Computed properties of KLiAgAs (R3m)

This crystal was derived from KLiTlSb (R3m) by replacing Sb by As, then replacing Tl by Ag.

Method
Structure relaxed by r2SCAN in the program VASP. Relaxed separately: PBEsol (GPAW) and the machine-learned potential MACE-MPA-0.

Computing times, on virtual CPUs of a shared Intel Xeon server
Method | k-points | One run
r2SCAN (VASP) | 11×11×11 | not given
PBEsol (GPAW) | 11×11×11 | 4.6 min on 2 CPUs
SCAN (VASP) | 11×11×11 | not given
mBEEF (VASP) | 11×11×11 | not given
HSE06 (VASP) | 10×10×10 | not given
MACE-MPA-0 | n/a | under 1 s on 1 CPU
One run is the wall time to compute the 4-atom cell from scratch, at fixed geometry with those k-points, plus any analysis of its bands, orbitals and charges, which differs between methods. HSE06 (VASP) takes its exact exchange from every second k-point along each axis.

Properties
Property | Method and value
Formation energy (eV/atom) | r2SCAN gives −0.483, PBEsol gives −0.375, MACE-MPA-0 gives −0.395
Volume per atom (Å³) | r2SCAN gives 25.22, PBEsol gives 24.97, MACE-MPA-0 gives 26.23
Bulk modulus (GPa) | MACE-MPA-0 gives 24

It has no band gap in r2SCAN.

Stability
At 0 K, MACE-MPA-0 finds no imaginary vibration in a supercell of 32 atoms.

Structure
{"space_group": "R3m (No. 160, hexagonal axes)", "abc_angstrom": [4.527, 4.527, 17.057], "angles": [90, 90, 120], "sites": [["Li", "3a", 0, 0, 0.803], ["K", "3a", 0, 0, 0.9836], ["As", "3a", 0, 0, 0.4917], ["Ag", "3a", 0, 0, 0.1749]]}